Relaxed structures: PdCoO2

Films of PdCoO2 with (11-20) faces were cut to different thicknesses. Each has the bulk's composition, and bare surfaces. Indices refer to the conventional cell of the ordered crystal (R-3m). The in-plane lattice was held at the bulk's, and all atoms relaxed.

The (11-20) surface of PdCoO2 (R-3m), 4.2 Å film, spin-polarized, relaxed in PBEsol (Quantum ESPRESSO):
12
Lattice="6.1126 0.005 0 -1.2996 4.6982 0 0 0 15.8137" pbc="T T F"
Co 3.056 0.002 6.547
O 3.587 1.725 6.512
O 1.226 2.978 6.512
Pd -0.65 2.349 6.615
Pd 0 0 7.907
O 1.847 0.588 7.907
Co 2.406 2.352 7.907
O 2.966 4.115 7.907
Pd -0.65 2.349 9.199
Co 3.056 0.002 9.267
O 3.587 1.725 9.302
O 1.226 2.978 9.302

The (11-20) surface of PdCoO2 (R-3m), 5.6 Å film, spin-polarized, relaxed in PBEsol (Quantum ESPRESSO):
16
Lattice="6.1126 0.005 0 -1.2996 4.6982 0 0 0 17.2205" pbc="T T F"
O 3.591 1.724 6.495
O 1.222 2.979 6.495
Co 3.056 0.002 6.564
Pd -0.65 2.349 6.622
Co 2.406 2.352 7.844
Pd 0 0 7.921
O 1.888 0.559 7.942
O 2.925 4.144 7.942
O 3.575 1.795 9.279
Pd -0.65 2.349 9.3
O 1.238 2.908 9.279
Co 3.056 0.002 9.376
Pd 0 0 10.599
O 1.872 0.63 10.725
Co 2.406 2.352 10.657
O 2.941 4.073 10.725

The (11-20) surface of PdCoO2 (R-3m), 7.0 Å film, spin-polarized, relaxed in PBEsol (Quantum ESPRESSO):
20
Lattice="6.1126 0.005 0 -1.2996 4.6982 0 0 0 18.6274" pbc="T T F"
Co 3.056 0.002 6.54
O 3.594 1.726 6.513
O 1.219 2.977 6.513
Pd -0.65 2.349 6.659
Pd 0 0 7.929
O 1.885 0.556 7.928
Co 2.406 2.352 7.853
O 2.928 4.147 7.928
Co 3.056 0.002 9.314
O 3.532 1.82 9.314
Pd -0.65 2.349 9.314
O 1.281 2.884 9.314
Pd 0 0 10.698
O 1.885 0.556 10.7
O 2.928 4.147 10.7
Co 2.406 2.352 10.775
Pd -0.65 2.349 11.968
Co 3.056 0.002 12.087
O 3.594 1.726 12.115
O 1.219 2.977 12.115

The (11-20) surface of PdCoO2 (R-3m), 8.4 Å film, spin-polarized, relaxed in PBEsol (Quantum ESPRESSO):
24
Lattice="6.1126 0.005 0 -1.2996 4.6982 0 0 0 20.0342" pbc="T T F"
Co 3.056 0.002 6.547
O 3.594 1.726 6.507
O 1.219 2.977 6.507
Pd -0.65 2.349 6.677
Co 2.406 2.352 7.842
Pd 0 0 7.946
O 1.886 0.556 7.931
O 2.927 4.147 7.931
Co 3.056 0.002 9.315
O 3.535 1.821 9.305
Pd -0.65 2.349 9.339
O 1.278 2.882 9.305
Pd 0 0 10.695
O 1.928 0.533 10.729
Co 2.406 2.352 10.719
O 2.885 4.17 10.729
O 3.577 1.798 12.103
Pd -0.65 2.349 12.088
O 1.236 2.905 12.103
Co 3.056 0.002 12.192
Pd 0 0 13.357
O 1.869 0.628 13.527
Co 2.406 2.352 13.487
O 2.944 4.076 13.527
